KSiO2H (Cmcm)

KSiO2H was derived from KCO2H (Cmcm) by replacing C by Si.

How was it computed?
Structure relaxed by r2SCAN in the program VASP. Relaxed separately: the hybrid HSE06 (VASP) and PBEsol (GPAW).

Computing times, on virtual CPUs of a shared Intel Xeon server
Method | k-points | One run
r2SCAN (VASP) | 6×6×4 | not given
r2SCAN (GPAW) | 6×6×4 | 4.8 min on 8 CPUs
PBEsol (GPAW) | 6×6×4 | 4.4 min on 2 CPUs
mBJ (VASP) | 6×6×4 | not given
TASK (VASP) | 6×6×4 | not given
HSE06 (VASP) | 4×4×3 | not given
DSH (VASP) | 4×4×2 | not given
One run is the wall time to compute the 10-atom cell from scratch, at fixed geometry with those k-points, plus any analysis of its bands, orbitals and charges, which differs between methods. One run of DSH (VASP) leaves out the run for its permittivity. Semilocal runs correct the energies, forces and stresses of HSE06 (VASP) for a coarse k-mesh, and a single run's time leaves them out.

An atom moved by 2.0 Å as the cell relaxed, so its bonds may not be those that it was built with. The cell's proportions changed by 33% as it relaxed. A machine-learned potential finds that this structure, once disturbed, distorts and gains at least 318 meV per atom. The HSE06 k-mesh is coarse, which can put its gap about 0.05 eV off.

What does the calculation predict?
Property | Method and value
Band gap (eV) | r2SCAN gives 5.05, HSE06 gives 6.17, PBEsol gives 4.39
Formation energy (eV/atom) | r2SCAN gives −1.566, HSE06 gives −1.500, PBEsol gives −1.422
Volume per atom (Å³) | r2SCAN gives 23.09, HSE06 gives 25.58, PBEsol gives 23.96
Harmonic-mean electron mass (m_e) | r2SCAN gives 1.056, PBEsol gives 0.943

In r2SCAN the gap is direct; the valence edge is mainly O p. The hybrid DSH in the program VASP disagrees on the band gap, giving 9.59 eV. mBJ in the program VASP disagrees on the harmonic-mean electron mass, giving 1.458 m_e. Local-orbital vdW-DF-cx in the program SIESTA has no result, as its relaxation didn't settle in 14 steps. The machine-learned potential MACE-MPA-0+D3(BJ) has no result, as it relaxes the crystal to another structure.

What is known of its stability?
At 0 K, PBEsol finds almost no stiffness against one strain.

Where are the atoms?
The crystal is orthorhombic, Cmcm (No. 63), with a = 6.554 Å, b = 9.445 Å, c = 7.461 Å. Its sites are H 4c (0, 0.738, 1/4); Si 4c (0, 0.581, 1/4); O 8g (0.284, 0.014, 1/4); K 4a (0, 0, 0).